Relaxed structures: Y4ScS4

In Y4ScS4, one Sc atom in 4 was replaced by In or Er. All runs used one cell of 36 atoms, in which the atoms and the lattice relaxed.

Y4ScS4 (I4/m), relaxed in PBEsol:
{"group": "I4/m", "cell": {"a": 8.417, "c": 5.42}, "sites": [["S", "8h", 0.0955, 0.7079, 0], ["Sc", "2a", 0, 0, 0], ["Y", "8h", 0.0987, 0.7003, 0.5]]}

Y4ScS4 (I4/m), relaxed in r2SCAN+SOC:
{"group": "I4/m", "cell": {"a": 8.515, "c": 5.488}, "sites": [["S", "8h", 0.0953, 0.7071, 0], ["Sc", "2a", 0, 0, 0], ["Y", "8h", 0.0982, 0.7019, 0.5]]}

In substituting for Sc in Y4ScS4 (I4/m), 1 in 4, relaxed in r2SCAN:
{"group": "I4/m", "cell": {"a": 12.155, "c": 10.959}, "sites": [["In", "2a", 0, 0, 0], ["S", "8h", 0.1027, 0.808, 0.5], ["S", "8h", 0.1053, 0.7874, 0], ["S", "16i", 0.0986, 0.3061, 0.2488], ["Sc", "2b", 0, 0, 0.5], ["Sc", "4d", 0, 0.5, 0.25], ["Y", "8h", 0.0903, 0.2959, 0.5], ["Y", "8h", 0.1026, 0.3018, 0], ["Y", "16i", 0.0997, 0.8051, 0.2481]]}

In substituting for Sc in Y4ScS4 (I4/m), 1 in 4, relaxed in PBEsol:
{"group": "I4/m", "cell": {"a": 12.01, "c": 10.828}, "sites": [["In", "2a", 0, 0, 0], ["S", "8h", 0.1025, 0.8091, 0.5], ["S", "8h", 0.1046, 0.7881, 0], ["S", "16i", 0.0981, 0.3062, 0.2491], ["Sc", "2b", 0, 0, 0.5], ["Sc", "4d", 0, 0.5, 0.25], ["Y", "8h", 0.0902, 0.2962, 0.5], ["Y", "8h", 0.1035, 0.3008, 0], ["Y", "16i", 0.1006, 0.8028, 0.2477]]}

In substituting for Sc in Y4ScS4 (I4/m), 1 in 4, relaxed in r2SCAN+SOC:
{"group": "I4/m", "cell": {"a": 12.153, "c": 10.959}, "sites": [["In", "2a", 0, 0, 0], ["S", "8h", 0.1028, 0.808, 0.5], ["S", "8h", 0.1053, 0.7874, 0], ["S", "16i", 0.0987, 0.3061, 0.2488], ["Sc", "2b", 0, 0, 0.5], ["Sc", "4d", 0, 0.5, 0.25], ["Y", "8h", 0.0902, 0.2961, 0.5], ["Y", "8h", 0.1025, 0.3017, 0], ["Y", "16i", 0.0997, 0.8052, 0.2481]]}
